Relaxed structures: C

A uniaxial stress strained a sheet of pure C in its plane, at right angles to a shortest lattice vector. Positive strain is tensile. The atoms and the rest of the lattice relaxed, so that the only stress is the imposed one.

A sheet of C, +1.2% uniaxial strain in its plane, at right angles to a shortest lattice vector, relaxed in PBEsol (VASP):
2
Lattice="0 2.4556 0 -2.1567 -1.2278 0 0 0 13.0005" pbc="T T F"
C -1.436 0 6.5
C -0.002 0 6.5

A sheet of C, +2.4% uniaxial strain in its plane, at right angles to a shortest lattice vector, relaxed in PBEsol (VASP):
2
Lattice="0 2.4508 0 -2.1823 -1.2254 0 0 0 13.0005" pbc="T T F"
C -1.452 0 6.5
C -0.003 0 6.5

A sheet of C, +4.8% uniaxial strain in its plane, at right angles to a shortest lattice vector, relaxed in PBEsol (VASP):
2
Lattice="0 2.4422 0 -2.2334 -1.2211 0 0 0 13.0005" pbc="T T F"
C -1.485 0 6.5
C -0.004 0 6.5

A sheet of C, +4.8% uniaxial strain in its plane, at right angles to a shortest lattice vector, other dimensions held, relaxed in PBEsol (VASP):
2
Lattice="0 2.4608 0 -2.2334 -1.2304 0 0 0 13.0005" pbc="T T F"
C -1.486 0 6.5
C -0.003 0 6.5
